Computed properties of KRbLaAsSe4 (P2/m)

This crystal was built from Rb2LaBiSe4 (P2/m) by replacing 50% of the Rb by K in an ordered pattern, then replacing Bi by As.

Method
r2SCAN: meta-GGA DFT (our DFT code), gave the structure
HSE06: hybrid DFT (VASP), at the r2SCAN geometry
PBEsol: plane-wave DFT (our DFT code), relaxed for itself

Computing times, on virtual CPUs of a shared AMD EPYC server
Method | k-points | One run
r2SCAN (our DFT code) | 4×6×4 | 64 s on 1 CPU
PBEsol (our DFT code) | 4×6×4 | 45 s on 1 CPU
r2SCAN50 (our DFT code) | 2×4×2 | 2.3 min on 1 CPU
HSE06 (VASP) | 2×4×2 | not given
One run is the wall time to compute the 8-atom cell from scratch, at fixed geometry with those k-points, plus any analysis of its bands, orbitals and charges, which differs between methods.

A machine-learned potential finds that this structure, once disturbed, distorts and gains at least 49 meV per atom.

Structure
data_KRbLaAsSe4
_symmetry_space_group_name_H-M 'P2/m'
_symmetry_Int_Tables_number 10
_cell_length_a 7.375
_cell_length_b 4.26
_cell_length_c 8.203
_cell_angle_alpha 90
_cell_angle_beta 107.57
_cell_angle_gamma 90
loop_
_atom_site_label
_atom_site_fract_x
_atom_site_fract_y
_atom_site_fract_z
Se1 0.2543 0 0.7007
Se2 0.2874 0.5 0.3068
K1 0 0 0
Rb1 0.5 0.5 0
La1 0 0.5 0.5
As1 0.5 0 0.5

Stability
At 0 K, r2SCAN finds it unstable, with imaginary vibration at the zone centre (down to 126i cm⁻¹).

Properties
Property | Method and value
Band gap (eV) | r2SCAN gives 1.45, HSE06 gives 1.77, PBEsol gives 1.19
Formation energy (eV/atom) | r2SCAN gives −1.286, PBEsol gives −1.108
Volume per atom (Å³) | r2SCAN gives 30.71, PBEsol gives 29.68
Bulk modulus (GPa) | PBEsol gives 37
Harmonic-mean electron mass (m_e) | r2SCAN gives 0.281, PBEsol gives 0.256

In r2SCAN the gap is indirect; the valence edge is mainly Se p. r2SCAN50 typically makes a semiconductor's gap 2.2 eV too wide. The hybrid r2SCAN50 in our DFT code disagrees on the band gap, giving 3.62 eV.